Relaxed structures: FeNiCu2

Films of FeNiCu2 with (110) faces were cut to different thicknesses. Each has the bulk's composition, and bare surfaces. The in-plane lattice was held at the bulk's, and all atoms relaxed.

FeNiCu2 (P4mm), spin-polarized, relaxed in r2SCAN (VASP):
{"group": "P4mm", "cell": {"a": 2.524, "c": 7.139}, "sites": [["Cu", "1a", 0, 0, 0.4874], ["Cu", "1b", 0.5, 0.5, 0.7386], ["Fe", "1a", 0, 0, 0.0008], ["Ni", "1b", 0.5, 0.5, 0.2416]]}

FeNiCu2 (P4mm), spin-polarized, relaxed in PBEsol (GPAW):
{"group": "P4mm", "cell": {"a": 2.505, "c": 7.107}, "sites": [["Cu", "1a", 0, 0, 0.4873], ["Cu", "1b", 0.5, 0.5, 0.7417], ["Fe", "1a", 0, 0, 0], ["Ni", "1b", 0.5, 0.5, 0.2395]]}

The (110) surface of FeNiCu2 (P4mm), 3.5 Å film, spin-polarized, relaxed in r2SCAN (VASP):
8
Lattice="7.1394 0 0 0 3.569 0 0 0 14.7648" pbc="T T F"
Cu 3.673 1.784 6.517
Fe 7.076 1.784 6.507
Cu 1.873 0 6.557
Ni 5.452 0 6.563
Cu 3.673 0 8.248
Cu 1.873 1.784 8.208
Ni 5.452 1.784 8.202
Fe 7.076 0 8.257

The (110) surface of FeNiCu2 (P4mm), 3.5 Å film, spin-polarized, relaxed in PBEsol (GPAW):
8
Lattice="7.1079 0 0 0 3.5426 0 0 0 14.7648" pbc="T T F"
Cu 1.853 0 6.533
Cu 3.649 1.771 6.509
Fe 7.077 1.771 6.54
Ni 5.415 0 6.564
Fe 7.077 0 8.225
Cu 1.853 1.771 8.232
Ni 5.415 1.771 8.201
Cu 3.649 0 8.256

The (110) surface of FeNiCu2 (P4mm), 5.3 Å film, spin-polarized, relaxed in r2SCAN (VASP):
12
Lattice="7.1394 0 0 0 3.569 0 0 0 16.5295" pbc="T T F"
Cu 1.879 0 6.511
Cu 3.671 1.784 6.49
Fe 7.074 1.784 6.508
Ni 5.424 0 6.576
Fe 0.034 0 8.265
Cu 3.644 0 8.265
Cu 1.879 1.784 8.265
Ni 5.427 1.784 8.265
Cu 1.879 0 10.018
Ni 5.424 0 9.954
Cu 3.671 1.784 10.04
Fe 7.074 1.784 10.022

The (110) surface of FeNiCu2 (P4mm), 5.3 Å film, spin-polarized, relaxed in PBEsol (GPAW):
12
Lattice="7.1079 0 0 0 3.5426 0 0 0 16.5295" pbc="T T F"
Cu 1.844 0 6.51
Cu 3.661 1.771 6.484
Ni 5.421 0 6.575
Fe 7.051 1.771 6.552
Fe 0.037 0 8.265
Cu 3.628 0 8.265
Cu 1.86 1.771 8.265
Ni 5.393 1.771 8.265
Cu 1.844 0 10.02
Ni 5.421 0 9.955
Cu 3.661 1.771 10.046
Fe 7.051 1.771 9.977

The (110) surface of FeNiCu2 (P4mm), 7.1 Å film, spin-polarized, relaxed in r2SCAN (VASP):
16
Lattice="7.1394 0 0 0 3.569 0 0 0 18.2943" pbc="T T F"
Cu 1.877 0 6.491
Cu 3.676 1.784 6.476
Fe 7.058 1.784 6.509
Ni 5.416 0 6.558
Fe 0.03 0 8.244
Cu 3.647 0 8.246
Cu 1.88 1.784 8.226
Ni 5.424 1.784 8.265
Ni 5.424 0 10.029
Cu 3.647 1.784 10.049
Cu 1.88 0 10.068
Fe 0.03 1.784 10.05
Ni 5.416 1.784 11.736
Cu 3.676 0 11.818
Fe 7.058 0 11.785
Cu 1.877 1.784 11.804

The (110) surface of FeNiCu2 (P4mm), 7.1 Å film, spin-polarized, relaxed in PBEsol (GPAW):
16
Lattice="7.1079 0 0 0 3.5426 0 0 0 18.2943" pbc="T T F"
Cu 1.837 0 6.497
Cu 3.669 1.771 6.488
Ni 5.417 0 6.581
Fe 7.038 1.771 6.57
Cu 3.628 0 8.244
Cu 1.856 1.771 8.24
Fe 0.035 0 8.254
Ni 5.4 1.771 8.283
Ni 5.4 0 10.011
Fe 0.035 1.771 10.04
Cu 1.856 0 10.054
Cu 3.628 1.771 10.05
Fe 7.038 0 11.724
Ni 5.417 1.771 11.714
Cu 3.669 0 11.806
Cu 1.837 1.771 11.798
